Crystal record: ZrNbSi2 (P21/m)

This crystal was built from ZrTiSi2 (P21/m; itself made from TiSi by substitution) by replacing Ti by Nb.

The geometry is from PBEsol (420 eV cutoff) under symmetry constraints. Values from the machine-learned potential PET-OMat-S follow a separate relaxation.

Computing times, on virtual CPUs of a shared Intel Xeon (Granite Rapids) server
Method | k-points | One run
PBEsol | 7×10×6 | 1.7 min on 1 CPU
PET-OMat-S | n/a | under 1 s on 1 CPU
One run is the wall time to compute the 8-atom cell from scratch, at fixed geometry with those k-points, plus any analysis of its bands, orbitals and charges, which differs between methods.

The density of states is a broadened average over interpolated bands, and can be 20% or more from the value at the Fermi level itself.

Method | Formation energy (eV/atom) | Volume per atom (Å³) | Bulk modulus (GPa) | Density of states at E_F (states/eV per atom)
PBEsol | −0.818 | 16.16 | n/a | 0.47
PET-OMat-S | −0.755 | 16.58 | 160 | n/a

It has no band gap in PBEsol, and the states at the Fermi level are mainly Nb d and Zr d.

At 0 K, PET-OMat-S finds no imaginary vibration in a supercell of 64 atoms.

The crystal is monoclinic (P21/m). Its primitive cell in JSON:
{"lattice_angstrom": [[5.1536, 0.0, 0.0601], [0.0, 3.744, 0.0], [0.0795, 0.0, 6.7004]], "species": ["Si", "Si", "Si", "Si", "Nb", "Nb", "Zr", "Zr"], "fractional": [[0.8639, 0.75, 0.5471], [0.1361, 0.25, 0.4529], [0.3556, 0.25, 0.9603], [0.6444, 0.75, 0.0397], [0.8717, 0.25, 0.8231], [0.1283, 0.75, 0.1769], [0.3717, 0.75, 0.6764], [0.6283, 0.25, 0.3236]]}